Relaxed structures: MoSeS

In MoSeS, every Mo atom was replaced by V, W or Re. Each began in the structure of MoSeS, and the atoms and the lattice relaxed within its symmetry.

ReSeS (P-6m2), unstable to distortion according to a learned potential, relaxed in PBE+D3(BJ) (VASP):
{"group": "P-6m2", "cell": {"a": 3.157, "c": 24.857}, "sites": [["Re", "1e", "2/3", "1/3", 0], ["Re", "1f", "2/3", "1/3", 0.5], ["Re", "2h", "1/3", "2/3", 0.2623], ["S", "2h", "1/3", "2/3", 0.4374], ["S", "2i", "2/3", "1/3", 0.3228], ["Se", "2h", "1/3", "2/3", 0.0707], ["Se", "2i", "2/3", "1/3", 0.1886]]}

VSeS (P-6m2), held on the lattice of MoSeS, spin-polarized, relaxed in PBE+D3(BJ) (VASP):
{"group": "P-6m2", "cell": {"a": 3.212, "c": 24.847}, "sites": [["S", "2h", "1/3", "2/3", 0.4409], ["S", "2i", "2/3", "1/3", 0.3201], ["Se", "2h", "1/3", "2/3", 0.0655], ["Se", "2i", "2/3", "1/3", 0.1959], ["V", "1e", "2/3", "1/3", 0], ["V", "1f", "2/3", "1/3", 0.5], ["V", "2h", "1/3", "2/3", 0.2631]]}
